Relaxed structures: Ga2BiSb

The Bi and Sb atoms of Ga2BiSb were arranged in different patterns on the sites that they share. All patterns used one cell of 16 atoms with 8 of these sites, and the atoms and the lattice relaxed.

Ga2BiSb (P-4m2), P-4m2 order with 17% unlike pairs, relaxed in r2SCAN (VASP):
{"group": "P-4m2", "cell": {"a": 4.418, "c": 24.93}, "sites": [["Bi", "2g", 0, 0.5, 0.1934], ["Bi", "2g", 0, 0.5, 0.9355], ["Ga", "1a", 0, 0, 0], ["Ga", "1d", 0, 0, 0.5], ["Ga", "2e", 0, 0, 0.2579], ["Ga", "2f", 0.5, 0.5, 0.1291], ["Ga", "2f", 0.5, 0.5, 0.3791], ["Sb", "2g", 0, 0.5, 0.4395], ["Sb", "2g", 0, 0.5, 0.6816]]}

Ga2BiSb (P-4m2), P-4m2 order with 17% unlike pairs, relaxed in PBEsol (GPAW):
{"group": "P-4m2", "cell": {"a": 4.409, "c": 24.782}, "sites": [["Bi", "2g", 0, 0.5, 0.1934], ["Bi", "2g", 0, 0.5, 0.9355], ["Ga", "1a", 0, 0, 0], ["Ga", "1d", 0, 0, 0.5], ["Ga", "2e", 0, 0, 0.2579], ["Ga", "2f", 0.5, 0.5, 0.1291], ["Ga", "2f", 0.5, 0.5, 0.3791], ["Sb", "2g", 0, 0.5, 0.4395], ["Sb", "2g", 0, 0.5, 0.6816]]}

Ga2BiSb (P-4m2), P-4m2 order with 67% unlike pairs, relaxed in r2SCAN (VASP):
{"group": "P-4m2", "cell": {"a": 4.421, "c": 6.227}, "sites": [["Bi", "1b", 0.5, 0.5, 0], ["Ga", "2g", 0, 0.5, 0.2573], ["Sb", "1d", 0, 0, 0.5]]}

Ga2BiSb (P-4m2), P-4m2 order with 67% unlike pairs, relaxed in PBEsol (GPAW):
{"group": "P-4m2", "cell": {"a": 4.408, "c": 6.197}, "sites": [["Bi", "1b", 0.5, 0.5, 0], ["Ga", "2g", 0, 0.5, 0.2572], ["Sb", "1d", 0, 0, 0.5]]}

Ga2BiSb (Pmm2), relaxed in r2SCAN (VASP):
{"group": "Pmm2", "cell": {"a": 4.419, "b": 4.419, "c": 24.922}, "sites": [["Bi", "1b", 0, 0.5, 0.6821], ["Bi", "1c", 0.5, 0, 0.0533], ["Bi", "1c", 0.5, 0, 0.3032], ["Bi", "1c", 0.5, 0, 0.5534], ["Ga", "1a", 0, 0, 0.2389], ["Ga", "1a", 0, 0, 0.4889], ["Ga", "1a", 0, 0, 0.7466], ["Ga", "1a", 0, 0, 0.989], ["Ga", "1d", 0.5, 0.5, 0.1175], ["Ga", "1d", 0.5, 0.5, 0.3675], ["Ga", "1d", 0.5, 0.5, 0.6177], ["Ga", "1d", 0.5, 0.5, 0.8678], ["Sb", "1b", 0, 0.5, 0.1782], ["Sb", "1b", 0, 0.5, 0.4282], ["Sb", "1b", 0, 0.5, 0.9284], ["Sb", "1c", 0.5, 0, 0.8071]]}

Ga2BiSb (Pmm2), relaxed in PBEsol (GPAW):
{"group": "Pmm2", "cell": {"a": 4.409, "b": 4.409, "c": 24.783}, "sites": [["Bi", "1b", 0, 0.5, 0.6821], ["Bi", "1c", 0.5, 0, 0.0532], ["Bi", "1c", 0.5, 0, 0.3032], ["Bi", "1c", 0.5, 0, 0.5534], ["Ga", "1a", 0, 0, 0.2389], ["Ga", "1a", 0, 0, 0.4889], ["Ga", "1a", 0, 0, 0.7466], ["Ga", "1a", 0, 0, 0.9889], ["Ga", "1d", 0.5, 0.5, 0.1175], ["Ga", "1d", 0.5, 0.5, 0.3675], ["Ga", "1d", 0.5, 0.5, 0.6178], ["Ga", "1d", 0.5, 0.5, 0.8678], ["Sb", "1b", 0, 0.5, 0.1782], ["Sb", "1b", 0, 0.5, 0.4282], ["Sb", "1b", 0, 0.5, 0.9284], ["Sb", "1c", 0.5, 0, 0.8071]]}

Ga2BiSb (P-4m2), P-4m2 order with 33% unlike pairs, relaxed in r2SCAN (VASP):
{"group": "P-4m2", "cell": {"a": 4.418, "c": 24.93}, "sites": [["Bi", "1b", 0.5, 0.5, 0], ["Bi", "1c", 0.5, 0.5, 0.5], ["Bi", "2e", 0, 0, 0.1288], ["Ga", "2g", 0, 0.5, 0.1933], ["Ga", "2g", 0, 0.5, 0.4357], ["Ga", "2g", 0, 0.5, 0.6854], ["Ga", "2g", 0, 0.5, 0.9355], ["Sb", "2e", 0, 0, 0.3752], ["Sb", "2f", 0.5, 0.5, 0.2539]]}

Ga2BiSb (P-4m2), P-4m2 order with 33% unlike pairs, relaxed in PBEsol (GPAW):
{"group": "P-4m2", "cell": {"a": 4.41, "c": 24.779}, "sites": [["Bi", "1b", 0.5, 0.5, 0], ["Bi", "1c", 0.5, 0.5, 0.5], ["Bi", "2e", 0, 0, 0.1289], ["Ga", "2g", 0, 0.5, 0.1934], ["Ga", "2g", 0, 0.5, 0.4358], ["Ga", "2g", 0, 0.5, 0.6854], ["Ga", "2g", 0, 0.5, 0.9355], ["Sb", "2e", 0, 0, 0.3752], ["Sb", "2f", 0.5, 0.5, 0.2539]]}
